Relaxed structures: In4AlP2Sb3

Films of In4AlP2Sb3 with (100) faces were cut to different thicknesses. Each has the bulk's composition, and bare surfaces. Indices refer to the conventional cell of the ordered crystal (C2). The in-plane lattice was held at the bulk's, and all atoms relaxed.

The (100) surface of In4AlP2Sb3 (C2), 4.9 Å film, relaxed in r2SCAN:
10
Lattice="6.2149 0 0 0 9.7738 0 0 0 17.0342" pbc="T T F"
Sb 5.501 9.357 7.03
In 3.621 6.879 7.145
P 2.706 1.991 7.57
In 0.328 2.282 8.187
Sb 5.123 4.817 8.517
Al 3.194 9.704 8.517
In 0.328 7.351 8.847
P 2.706 7.643 9.464
In 3.621 2.754 9.889
Sb 5.501 0.276 10.004

The (100) surface of In4AlP2Sb3 (C2), 4.9 Å film, relaxed in PBEsol:
10
Lattice="6.1841 0 0 0 9.7264 0 0 0 17.0342" pbc="T T F"
Sb 5.49 9.364 7.045
In 3.631 6.918 7.14
P 2.704 1.989 7.534
In 0.332 2.303 8.218
Sb 5.019 4.793 8.517
Al 3.133 9.657 8.517
In 0.332 7.284 8.816
P 2.704 7.598 9.5
In 3.631 2.669 9.894
Sb 5.49 0.223 9.99

The (100) surface of In4AlP2Sb3 (C2), 9.7 Å film, relaxed in r2SCAN:
20
Lattice="6.2149 0 0 0 9.7738 0 0 0 21.9033" pbc="T T F"
In 3.731 7.364 5.966
Sb 5.925 0.127 6.799
P 1.76 8.479 7.614
Sb 5.127 4.824 8.003
In 0.463 2.487 8.137
Al 3.54 9.732 8.698
In 0.578 6.807 9.201
P 2.435 1.848 9.638
In 3.928 3.846 10.421
Sb 5.14 8.678 10.555
Sb 2.033 5.772 11.348
In 0.82 0.83 11.483
P 5.543 2.828 12.265
In 3.685 7.644 12.702
Al 0.433 4.719 13.206
In 3.571 2.189 13.767
Sb 2.02 9.626 13.9
P 4.867 5.971 14.29
Sb 2.818 4.55 15.104
In 0.624 7.087 15.938

The (100) surface of In4AlP2Sb3 (C2), 9.7 Å film, relaxed in PBEsol:
20
Lattice="6.1841 0 0 0 9.7264 0 0 0 21.9033" pbc="T T F"
In 3.844 7.325 6.174
Sb 5.867 0.135 6.84
P 1.729 8.442 7.605
Sb 5.073 4.813 8.026
In 0.424 2.479 8.205
Al 3.509 9.685 8.703
In 0.577 6.776 9.198
P 2.426 1.853 9.65
In 3.912 3.835 10.446
Sb 5.106 8.629 10.555
Sb 2.014 5.751 11.348
In 0.82 0.819 11.457
P 5.518 2.801 12.253
In 3.669 7.604 12.705
Al 0.417 4.696 13.201
In 3.517 2.175 13.698
Sb 1.98 9.568 13.878
P 4.821 5.939 14.298
Sb 2.775 4.519 15.064
In 0.751 7.055 15.73

The (100) surface of In4AlP2Sb3 (C2), 14.6 Å film, relaxed in r2SCAN:
30
Lattice="6.2149 0 0 0 9.7738 0 0 0 26.7724" pbc="T T F"
In 3.749 7.289 5.95
Sb 5.922 0.062 6.745
P 1.745 8.412 7.589
In 0.418 2.48 8.008
Sb 5.175 4.878 8.062
Al 3.477 9.705 8.64
In 0.647 6.822 9.326
P 2.393 1.867 9.516
In 3.882 3.811 10.388
Sb 5.109 8.721 10.487
In 0.657 1.016 11.327
Sb 2.088 5.68 11.491
P 5.417 2.97 12.318
In 3.857 7.521 12.673
Al 0.427 4.747 13.386
Sb 2.169 9.634 13.386
In 3.857 1.972 14.1
P 5.417 6.523 14.455
Sb 2.088 3.813 15.281
In 0.657 8.477 15.445
Sb 5.109 0.773 16.286
In 3.882 5.683 16.385
P 2.393 7.626 17.256
In 0.647 2.672 17.446
Al 3.477 9.562 18.133
Sb 5.175 4.616 18.711
In 0.418 7.013 18.764
P 1.745 1.081 19.183
Sb 5.922 9.432 20.028
In 3.749 2.204 20.823

The (100) surface of In4AlP2Sb3 (C2), 14.6 Å film, relaxed in PBEsol:
30
Lattice="6.1841 0 0 0 9.7264 0 0 0 26.7724" pbc="T T F"
In 3.848 7.264 6.147
Sb 5.865 0.062 6.799
P 1.713 8.367 7.598
In 0.378 2.468 8.084
Sb 5.139 4.875 8.095
Al 3.448 9.656 8.656
In 0.646 6.8 9.354
P 2.383 1.869 9.536
In 3.864 3.799 10.405
Sb 5.074 8.682 10.508
In 0.656 1.014 11.323
Sb 2.077 5.659 11.506
P 5.392 2.952 12.31
In 3.841 7.484 12.693
Al 0.418 4.724 13.386
Sb 2.15 9.587 13.386
In 3.841 1.963 14.079
P 5.392 6.495 14.462
Sb 2.077 3.788 15.267
In 0.656 8.433 15.45
Sb 5.074 0.766 16.264
In 3.864 5.648 16.368
P 2.383 7.578 17.236
In 0.646 2.647 17.418
Al 3.448 9.518 18.116
Sb 5.139 4.572 18.677
In 0.378 6.979 18.688
P 1.713 1.081 19.175
Sb 5.865 9.385 19.973
In 3.848 2.183 20.626

The (100) surface of In4AlP2Sb3 (C2), 19.5 Å film, relaxed in r2SCAN:
40
Lattice="6.2149 0 0 0 9.7738 0 0 0 31.6416" pbc="T T F"
In 3.761 7.277 5.939
Sb 5.936 0.063 6.706
P 1.755 8.411 7.564
In 0.409 2.476 7.992
Sb 5.153 4.864 8.073
Al 3.488 9.714 8.608
In 0.644 6.816 9.293
P 2.388 1.866 9.493
In 3.865 3.791 10.407
Sb 5.131 8.738 10.449
In 0.69 1.013 11.332
Sb 2.065 5.684 11.472
P 5.399 2.924 12.329
In 3.828 7.561 12.601
Al 0.38 4.73 13.342
Sb 2.185 9.663 13.422
In 3.917 1.956 14.213
P 5.375 6.539 14.374
Sb 2.07 3.829 15.216
In 0.601 8.45 15.402
In 3.708 5.86 16.239
Sb 5.177 0.708 16.425
P 2.268 7.771 17.267
In 0.81 2.58 17.428
Sb 5.293 4.647 18.219
Al 3.488 9.58 18.299
In 0.721 6.749 19.04
P 2.291 1.612 19.312
Sb 5.173 8.626 20.17
In 3.798 3.523 20.31
In 0.758 0.745 21.235
Sb 2.023 5.572 21.193
P 5.496 2.671 22.149
In 3.751 7.494 22.349
Al 0.381 4.596 23.033
In 3.516 2.06 23.65
Sb 2.045 9.446 23.569
P 4.862 5.899 24.077
Sb 2.828 4.473 24.936
In 0.653 7.033 25.702

The (100) surface of In4AlP2Sb3 (C2), 19.5 Å film, relaxed in PBEsol:
40
Lattice="6.1841 0 0 0 9.7264 0 0 0 31.6416" pbc="T T F"
In 3.864 7.233 6.151
Sb 5.884 0.047 6.768
P 1.728 8.351 7.585
In 0.367 2.449 8.075
Sb 5.114 4.846 8.124
Al 3.464 9.654 8.635
In 0.646 6.78 9.331
P 2.38 1.857 9.518
In 3.845 3.767 10.443
Sb 5.102 8.687 10.479
In 0.692 1.002 11.337
Sb 2.053 5.653 11.502
P 5.372 2.893 12.339
In 3.81 7.518 12.63
Al 0.367 4.7 13.357
Sb 2.171 9.617 13.432
In 3.9 1.947 14.217
P 5.344 6.503 14.394
Sb 2.057 3.806 15.22
In 0.59 8.409 15.4
In 3.682 5.832 16.242
Sb 5.149 0.708 16.422
P 2.252 7.737 17.247
In 0.808 2.567 17.425
Sb 5.263 4.624 18.21
Al 3.459 9.541 18.285
In 0.718 6.723 19.012
P 2.28 1.621 19.302
Sb 5.145 8.588 20.14
In 3.784 3.512 20.305
In 0.753 0.747 21.198
Sb 2.01 5.554 21.162
P 5.472 2.657 22.124
In 3.738 7.461 22.311
Al 0.371 4.587 23.007
Sb 2.022 9.395 23.517
In 3.459 2.066 23.567
P 4.82 5.889 24.057
Sb 2.792 4.467 24.873
In 0.772 7.008 25.49
